Relaxed structures: ZrNb2Si2C5

In ZrNb2Si2C5, every Zr atom was replaced by Ti, Hf or Ta. Each began in the structure of ZrNb2Si2C5, and the atoms and the lattice relaxed within its symmetry.

ZrNb2Si2C5 (P3m1), relaxed in r2SCAN+D3(BJ)-ATM (our DFT code):
{"group": "P3m1", "cell": {"a": 3.28, "c": 13.905}, "sites": [["C", "1a", 0, 0, 0.5465], ["C", "1a", 0, 0, 0.9522], ["C", "1b", "1/3", "2/3", 0.1289], ["C", "1b", "1/3", "2/3", 0.775], ["C", "1c", "2/3", "1/3", 0.339], ["Nb", "1a", 0, 0, 0.3986], ["Nb", "1c", "2/3", "1/3", 0.1922], ["Si", "1a", 0, 0, 0.8137], ["Si", "1b", "1/3", "2/3", 0.9923], ["Zr", "1b", "1/3", "2/3", 0.6116]]}

ZrNb2Si2C5 (P3m1), relaxed in MS-PBEl (VASP):
{"group": "P3m1", "cell": {"a": 3.292, "c": 13.956}, "sites": [["C", "1a", 0, 0, 0.5461], ["C", "1a", 0, 0, 0.9523], ["C", "1b", "1/3", "2/3", 0.1294], ["C", "1b", "1/3", "2/3", 0.7746], ["C", "1c", "2/3", "1/3", 0.3394], ["Nb", "1a", 0, 0, 0.3985], ["Nb", "1c", "2/3", "1/3", 0.1928], ["Si", "1a", 0, 0, 0.8135], ["Si", "1b", "1/3", "2/3", 0.9924], ["Zr", "1b", "1/3", "2/3", 0.611]]}

ZrNb2Si2C5 (P3m1), relaxed in HSEsol (our DFT code):
{"group": "P3m1", "cell": {"a": 3.263, "c": 13.8}, "sites": [["C", "1a", 0, 0, 0.5461], ["C", "1a", 0, 0, 0.9523], ["C", "1b", "1/3", "2/3", 0.13], ["C", "1b", "1/3", "2/3", 0.7744], ["C", "1c", "2/3", "1/3", 0.3396], ["Nb", "1a", 0, 0, 0.3985], ["Nb", "1c", "2/3", "1/3", 0.1929], ["Si", "1a", 0, 0, 0.8133], ["Si", "1b", "1/3", "2/3", 0.992], ["Zr", "1b", "1/3", "2/3", 0.6108]]}

TiNb2Si2C5 (P3m1), relaxed in r2SCAN (our DFT code):
{"group": "P3m1", "cell": {"a": 3.24, "c": 13.645}, "sites": [["C", "1a", 0, 0, 0.5604], ["C", "1a", 0, 0, 0.9465], ["C", "1b", "1/3", "2/3", 0.1275], ["C", "1b", "1/3", "2/3", 0.7653], ["C", "1c", "2/3", "1/3", 0.3441], ["Nb", "1a", 0, 0, 0.4083], ["Nb", "1c", "2/3", "1/3", 0.1942], ["Si", "1a", 0, 0, 0.8047], ["Si", "1b", "1/3", "2/3", 0.9878], ["Ti", "1b", "1/3", "2/3", 0.6112]]}

TiNb2Si2C5 (P3m1), relaxed in PBEsol (our DFT code):
{"group": "P3m1", "cell": {"a": 3.222, "c": 13.603}, "sites": [["C", "1a", 0, 0, 0.5605], ["C", "1a", 0, 0, 0.9463], ["C", "1b", "1/3", "2/3", 0.1275], ["C", "1b", "1/3", "2/3", 0.7649], ["C", "1c", "2/3", "1/3", 0.3444], ["Nb", "1a", 0, 0, 0.4091], ["Nb", "1c", "2/3", "1/3", 0.1947], ["Si", "1a", 0, 0, 0.804], ["Si", "1b", "1/3", "2/3", 0.9873], ["Ti", "1b", "1/3", "2/3", 0.6114]]}

TiNb2Si2C5 (P3m1), relaxed in r2SCAN+D3(BJ)-ATM (our DFT code):
{"group": "P3m1", "cell": {"a": 3.232, "c": 13.616}, "sites": [["C", "1a", 0, 0, 0.5606], ["C", "1a", 0, 0, 0.9464], ["C", "1b", "1/3", "2/3", 0.1273], ["C", "1b", "1/3", "2/3", 0.7654], ["C", "1c", "2/3", "1/3", 0.3441], ["Nb", "1a", 0, 0, 0.4084], ["Nb", "1c", "2/3", "1/3", 0.1941], ["Si", "1a", 0, 0, 0.8047], ["Si", "1b", "1/3", "2/3", 0.9877], ["Ti", "1b", "1/3", "2/3", 0.6114]]}

TiNb2Si2C5 (P3m1), relaxed in MS-PBEl (VASP):
{"group": "P3m1", "cell": {"a": 3.245, "c": 13.678}, "sites": [["C", "1a", 0, 0, 0.5595], ["C", "1a", 0, 0, 0.9467], ["C", "1b", "1/3", "2/3", 0.1278], ["C", "1b", "1/3", "2/3", 0.7655], ["C", "1c", "2/3", "1/3", 0.3441], ["Nb", "1a", 0, 0, 0.4081], ["Nb", "1c", "2/3", "1/3", 0.1947], ["Si", "1a", 0, 0, 0.8048], ["Si", "1b", "1/3", "2/3", 0.988], ["Ti", "1b", "1/3", "2/3", 0.6109]]}

TiNb2Si2C5 (P3m1), relaxed in HSE06 (our DFT code):
{"group": "P3m1", "cell": {"a": 3.233, "c": 13.558}, "sites": [["C", "1a", 0, 0, 0.5604], ["C", "1a", 0, 0, 0.9465], ["C", "1b", "1/3", "2/3", 0.1285], ["C", "1b", "1/3", "2/3", 0.7646], ["C", "1c", "2/3", "1/3", 0.3448], ["Nb", "1a", 0, 0, 0.4079], ["Nb", "1c", "2/3", "1/3", 0.1948], ["Si", "1a", 0, 0, 0.8043], ["Si", "1b", "1/3", "2/3", 0.9876], ["Ti", "1b", "1/3", "2/3", 0.6105]]}

HfNb2Si2C5 (P3m1), relaxed in r2SCAN (our DFT code):
{"group": "P3m1", "cell": {"a": 3.285, "c": 13.866}, "sites": [["C", "1a", 0, 0, 0.5491], ["C", "1a", 0, 0, 0.9512], ["C", "1b", "1/3", "2/3", 0.1291], ["C", "1b", "1/3", "2/3", 0.7725], ["C", "1c", "2/3", "1/3", 0.3404], ["Hf", "1b", "1/3", "2/3", 0.6111], ["Nb", "1a", 0, 0, 0.3999], ["Nb", "1c", "2/3", "1/3", 0.1927], ["Si", "1a", 0, 0, 0.8122], ["Si", "1b", "1/3", "2/3", 0.9918]]}

HfNb2Si2C5 (P3m1), relaxed in PBEsol (our DFT code):
{"group": "P3m1", "cell": {"a": 3.265, "c": 13.835}, "sites": [["C", "1a", 0, 0, 0.5484], ["C", "1a", 0, 0, 0.9511], ["C", "1b", "1/3", "2/3", 0.1291], ["C", "1b", "1/3", "2/3", 0.7727], ["C", "1c", "2/3", "1/3", 0.3404], ["Hf", "1b", "1/3", "2/3", 0.6117], ["Nb", "1a", 0, 0, 0.4004], ["Nb", "1c", "2/3", "1/3", 0.1931], ["Si", "1a", 0, 0, 0.8117], ["Si", "1b", "1/3", "2/3", 0.9913]]}

HfNb2Si2C5 (P3m1), relaxed in r2SCAN+D3(BJ)-ATM (our DFT code):
{"group": "P3m1", "cell": {"a": 3.277, "c": 13.84}, "sites": [["C", "1a", 0, 0, 0.5491], ["C", "1a", 0, 0, 0.9511], ["C", "1b", "1/3", "2/3", 0.1288], ["C", "1b", "1/3", "2/3", 0.7727], ["C", "1c", "2/3", "1/3", 0.3403], ["Hf", "1b", "1/3", "2/3", 0.6114], ["Nb", "1a", 0, 0, 0.4], ["Nb", "1c", "2/3", "1/3", 0.1926], ["Si", "1a", 0, 0, 0.8122], ["Si", "1b", "1/3", "2/3", 0.9917]]}

HfNb2Si2C5 (P3m1), relaxed in MS-PBEl (VASP):
{"group": "P3m1", "cell": {"a": 3.287, "c": 13.891}, "sites": [["C", "1a", 0, 0, 0.5488], ["C", "1a", 0, 0, 0.9511], ["C", "1b", "1/3", "2/3", 0.1292], ["C", "1b", "1/3", "2/3", 0.7723], ["C", "1c", "2/3", "1/3", 0.3406], ["Hf", "1b", "1/3", "2/3", 0.6109], ["Nb", "1a", 0, 0, 0.4002], ["Nb", "1c", "2/3", "1/3", 0.1933], ["Si", "1a", 0, 0, 0.8118], ["Si", "1b", "1/3", "2/3", 0.9917]]}

HfNb2Si2C5 (P3m1), relaxed in HSE06 (our DFT code):
{"group": "P3m1", "cell": {"a": 3.279, "c": 13.806}, "sites": [["C", "1a", 0, 0, 0.5479], ["C", "1a", 0, 0, 0.9516], ["C", "1b", "1/3", "2/3", 0.1301], ["C", "1b", "1/3", "2/3", 0.7727], ["C", "1c", "2/3", "1/3", 0.3406], ["Hf", "1b", "1/3", "2/3", 0.6104], ["Nb", "1a", 0, 0, 0.3992], ["Nb", "1c", "2/3", "1/3", 0.1932], ["Si", "1a", 0, 0, 0.8124], ["Si", "1b", "1/3", "2/3", 0.9919]]}

TaNb2Si2C5 (P3m1), relaxed in PBEsol (our DFT code):
{"group": "P3m1", "cell": {"a": 3.232, "c": 13.805}, "sites": [["C", "1a", 0, 0, 0.5568], ["C", "1a", 0, 0, 0.9484], ["C", "1b", "1/3", "2/3", 0.1274], ["C", "1b", "1/3", "2/3", 0.7681], ["C", "1c", "2/3", "1/3", 0.3405], ["Nb", "1a", 0, 0, 0.4039], ["Nb", "1c", "2/3", "1/3", 0.1931], ["Si", "1a", 0, 0, 0.8093], ["Si", "1b", "1/3", "2/3", 0.9902], ["Ta", "1b", "1/3", "2/3", 0.6124]]}

TaNb2Si2C5 (P3m1), relaxed in r2SCAN+D3(BJ)-ATM (our DFT code):
{"group": "P3m1", "cell": {"a": 3.241, "c": 13.814}, "sites": [["C", "1a", 0, 0, 0.5574], ["C", "1a", 0, 0, 0.9484], ["C", "1b", "1/3", "2/3", 0.127], ["C", "1b", "1/3", "2/3", 0.7684], ["C", "1c", "2/3", "1/3", 0.3403], ["Nb", "1a", 0, 0, 0.4036], ["Nb", "1c", "2/3", "1/3", 0.1926], ["Si", "1a", 0, 0, 0.8098], ["Si", "1b", "1/3", "2/3", 0.9904], ["Ta", "1b", "1/3", "2/3", 0.6121]]}

TaNb2Si2C5 (P3m1), relaxed in MS-PBEl (VASP):
{"group": "P3m1", "cell": {"a": 3.25, "c": 13.869}, "sites": [["C", "1a", 0, 0, 0.5569], ["C", "1a", 0, 0, 0.9484], ["C", "1b", "1/3", "2/3", 0.1273], ["C", "1b", "1/3", "2/3", 0.7683], ["C", "1c", "2/3", "1/3", 0.3405], ["Nb", "1a", 0, 0, 0.4037], ["Nb", "1c", "2/3", "1/3", 0.1932], ["Si", "1a", 0, 0, 0.8094], ["Si", "1b", "1/3", "2/3", 0.9904], ["Ta", "1b", "1/3", "2/3", 0.6119]]}

TaNb2Si2C5 (P3m1), relaxed in HSEsol (our DFT code):
{"group": "P3m1", "cell": {"a": 3.226, "c": 13.713}, "sites": [["C", "1a", 0, 0, 0.5566], ["C", "1a", 0, 0, 0.9486], ["C", "1b", "1/3", "2/3", 0.1282], ["C", "1b", "1/3", "2/3", 0.7681], ["C", "1c", "2/3", "1/3", 0.3407], ["Nb", "1a", 0, 0, 0.4033], ["Nb", "1c", "2/3", "1/3", 0.1932], ["Si", "1a", 0, 0, 0.8094], ["Si", "1b", "1/3", "2/3", 0.9903], ["Ta", "1b", "1/3", "2/3", 0.6114]]}

TaNb2Si2C5 (P3m1), relaxed in HSE06 (our DFT code):
{"group": "P3m1", "cell": {"a": 3.241, "c": 13.774}, "sites": [["C", "1a", 0, 0, 0.5566], ["C", "1a", 0, 0, 0.9487], ["C", "1b", "1/3", "2/3", 0.1281], ["C", "1b", "1/3", "2/3", 0.7682], ["C", "1c", "2/3", "1/3", 0.3406], ["Nb", "1a", 0, 0, 0.4031], ["Nb", "1c", "2/3", "1/3", 0.1931], ["Si", "1a", 0, 0, 0.8097], ["Si", "1b", "1/3", "2/3", 0.9904], ["Ta", "1b", "1/3", "2/3", 0.6114]]}

TiNb2Si2C5 (P3m1), held on the lattice of ZrNb2Si2C5, relaxed in r2SCAN (our DFT code):
{"group": "P3m1", "cell": {"a": 3.289, "c": 13.933}, "sites": [["C", "1a", 0, 0, 0.5587], ["C", "1a", 0, 0, 0.9471], ["C", "1b", "1/3", "2/3", 0.1289], ["C", "1b", "1/3", "2/3", 0.7647], ["C", "1c", "2/3", "1/3", 0.3442], ["Nb", "1a", 0, 0, 0.4071], ["Nb", "1c", "2/3", "1/3", 0.1948], ["Si", "1a", 0, 0, 0.8053], ["Si", "1b", "1/3", "2/3", 0.9893], ["Ti", "1b", "1/3", "2/3", 0.6099]]}

TiNb2Si2C5 (P3m1), held on the lattice of ZrNb2Si2C5, relaxed in PBEsol (our DFT code):
{"group": "P3m1", "cell": {"a": 3.268, "c": 13.892}, "sites": [["C", "1a", 0, 0, 0.5587], ["C", "1a", 0, 0, 0.9469], ["C", "1b", "1/3", "2/3", 0.129], ["C", "1b", "1/3", "2/3", 0.7643], ["C", "1c", "2/3", "1/3", 0.3444], ["Nb", "1a", 0, 0, 0.408], ["Nb", "1c", "2/3", "1/3", 0.1953], ["Si", "1a", 0, 0, 0.8046], ["Si", "1b", "1/3", "2/3", 0.9888], ["Ti", "1b", "1/3", "2/3", 0.6101]]}

TiNb2Si2C5 (P3m1), held on the lattice of ZrNb2Si2C5, relaxed in r2SCAN+D3(BJ)-ATM (our DFT code):
{"group": "P3m1", "cell": {"a": 3.28, "c": 13.905}, "sites": [["C", "1a", 0, 0, 0.5589], ["C", "1a", 0, 0, 0.947], ["C", "1b", "1/3", "2/3", 0.1287], ["C", "1b", "1/3", "2/3", 0.7648], ["C", "1c", "2/3", "1/3", 0.3441], ["Nb", "1a", 0, 0, 0.4073], ["Nb", "1c", "2/3", "1/3", 0.1947], ["Si", "1a", 0, 0, 0.8053], ["Si", "1b", "1/3", "2/3", 0.9891], ["Ti", "1b", "1/3", "2/3", 0.6101]]}

TiNb2Si2C5 (P3m1), held on the lattice of ZrNb2Si2C5, relaxed in MS-PBEl (VASP):
{"group": "P3m1", "cell": {"a": 3.292, "c": 13.956}, "sites": [["C", "1a", 0, 0, 0.5579], ["C", "1a", 0, 0, 0.9473], ["C", "1b", "1/3", "2/3", 0.1291], ["C", "1b", "1/3", "2/3", 0.765], ["C", "1c", "2/3", "1/3", 0.3442], ["Nb", "1a", 0, 0, 0.407], ["Nb", "1c", "2/3", "1/3", 0.1952], ["Si", "1a", 0, 0, 0.8054], ["Si", "1b", "1/3", "2/3", 0.9893], ["Ti", "1b", "1/3", "2/3", 0.6096]]}

TiNb2Si2C5 (P3m1), held on the lattice of ZrNb2Si2C5, relaxed in HSE06 (our DFT code):
{"group": "P3m1", "cell": {"a": 3.28, "c": 13.857}, "sites": [["C", "1a", 0, 0, 0.5588], ["C", "1a", 0, 0, 0.9471], ["C", "1b", "1/3", "2/3", 0.1299], ["C", "1b", "1/3", "2/3", 0.764], ["C", "1c", "2/3", "1/3", 0.3447], ["Nb", "1a", 0, 0, 0.4068], ["Nb", "1c", "2/3", "1/3", 0.1955], ["Si", "1a", 0, 0, 0.8049], ["Si", "1b", "1/3", "2/3", 0.989], ["Ti", "1b", "1/3", "2/3", 0.6093]]}
